Relaxed structures: ScGe2SbTe5

One point defect at a time was put into ScGe2SbTe5: Sb vacancy; Sc-on-Te antisite (next to 6 Ge); Te vacancy (next to 3 Ge). The perfect cell has 36 atoms. Its lattice was held, and the atoms relaxed.

A neutral Te vacancy (next to 3 Ge) in ScGe2SbTe5 (P3m1), 36-atom cell, relaxed in rVV10:
35
Lattice="8.5681 0 0 -4.2841 7.4202 0 0 0 17.2796" pbc="T T T"
Ge 2.281 1.109 1.78
Ge 6.288 1.16 1.762
Ge -0.043 5.136 1.78
Ge 4.242 4.926 1.892
Te 4.291 2.446 3.412
Te -2.17 6.171 3.433
Te 2.119 6.208 3.412
Sb -0.083 0.505 5.456
Sb -1.749 3.391 5.456
Sb -0.088 7.373 5.708
Sb 2.276 3.791 5.782
Te 4.39 5.011 7.12
Te 2.08 1.232 7.349
Te -0.038 4.9 7.349
Te 6.374 1.21 7.356
Te -0.023 2.463 10.191
Te 4.266 2.473 10.254
Te -2.182 6.164 10.279
Te 2.13 6.173 10.254
Sc 2.092 3.684 11.747
Sc 8.54 0.033 11.762
Sc 6.438 3.674 11.762
Sc -0.025 7.409 11.789
Te 2.123 1.238 13.573
Te 6.414 1.233 13.58
Te -0.011 4.935 13.573
Te 4.26 4.936 13.588
Ge 4.253 2.623 15.492
Ge -2.267 6.114 15.474
Ge 2.253 6.087 15.492
Ge -0.032 2.458 15.553
Te 6.408 3.718 17.141
Te 4.279 7.406 17.141
Te 2.131 3.707 17.157
Te -0.013 7.416 17.27
